Orthorhombic LiCu3Cr2F12 from first principles

The starting structure is that of LiCu5F12 (Cmmm), with the Cu on one of its sites replaced by Cr.

Method
VASP relaxed the atoms and the lattice in PBE+U, with PBE PAW potentials (Li_sv, F, Cr_pv, Cu), a 520 eV cutoff, Gaussian smearing of 0.05 eV, U = 3.7 eV on Cr d and 5×5×3 k-points along the computed cell's own vectors. r2SCAN was run once at that geometry, with no U, from the same starting spins. Its potential for Cr has the 3p shell in the core. The spins are collinear and spin–orbit coupling is left out, so no moment has an orbital part. An atom's moment is the part within a sphere round it, so the atoms' moments needn't add up to the cell's. In a test, such moments on V to Ni lay typically 0.2 to 0.4 μB from measured ordered moments. In a test, a search of spin orders like the one below ended with antiparallel spins for three in four known antiferromagnets, and with parallel ones for seven in eight ferromagnets.

Computing times, on virtual CPUs of a shared Intel Xeon server
Method | k-points | Work | Runs | Total CPU time
PBE+U (VASP) | 5×5×3 | 1 cell of 18 atoms, relaxed | 7 | 3.3 h
r2SCAN (VASP) | 5×5×3 | 1 cell of 18 atoms, fixed geometry | 1 | 4.7 h
A total includes any relaxation, mostly from another method's geometry, and further runs for band edges, spin states, other properties or references, whose cells and meshes can differ.

In a metal, r2SCAN tends to overstate moments. The PBE+U formation energy is against the pure elements, each relaxed by the same method but with no U on Cr. It includes the fitted corrections of Wang et al. (2021) that the Materials Project uses: −0.462 eV for each F and −1.999 eV for each Cr. In a test on known compounds, such values lay typically 0.05 eV per atom from measured enthalpies, and over 0.18 in one case of ten. It doesn't show whether the crystal is stable against other compounds.

Structure
The crystal is orthorhombic (Cmmm). Its 18-atom cell in fractional coordinates:
a, b, c = 4.896, 4.896, 9.28 Å; α, β, γ = 90°, 90°, 84.66°
Li 0 0 0
F 0.1733 0.1733 0.5
F 0.1815 0.1815 0.182
F 0.1815 0.1815 0.818
F 0.6987 0.3013 0.3317
F 0.6987 0.3013 0.6683
F 0.6969 0.3031 0
F 0.3031 0.6969 0
F 0.3013 0.6987 0.3317
F 0.3013 0.6987 0.6683
F 0.8185 0.8185 0.182
F 0.8185 0.8185 0.818
F 0.8267 0.8267 0.5
Cr 0 0 0.3284
Cr 0 0 0.6716
Cu 0.5 0.5 0.1586
Cu 0.5 0.5 0.5
Cu 0.5 0.5 0.8414

Spin moments in μB, in the same order of atoms:
PBE+U: 0.00 0.00 0.00 0.00 −0.05 −0.05 −0.10 −0.10 −0.05 −0.05 0.00 0.00 0.00 2.94 2.94 −0.60 −0.43 −0.60
r2SCAN: 0.00 0.01 0.02 0.02 −0.04 −0.04 −0.09 −0.09 −0.04 −0.04 0.02 0.02 0.01 2.90 2.90 −0.64 −0.42 −0.64

Results
Net spin moment of the 18-atom cell: PBE+U gives 4.00 μB, r2SCAN gives 4.00 μB
Formation energy: PBE+U gives −2.454 eV/atom
Volume: PBE+U gives 12.30 Å³ per atom

In PBE+U the state given has antiparallel spins that don't cancel, and no gap or one of under 0.1 eV. Its spins started with sizes of 4 μB on Cr and 1 μB on Cu. The crystal was first relaxed from a start with parallel spins, and two other patterns of signs were then tried at that geometry. The lower lay 14 meV per atom of Cr or Cu below the first state, so it was relaxed in its turn and is the one given. The first had parallel spins, with a net moment of 8.00 μB for this cell. An order that wasn't tried may lie lower. The relaxation kept the symmetry of the atoms and their starting spins. Any distortions of under 0.02 Å were then averaged out.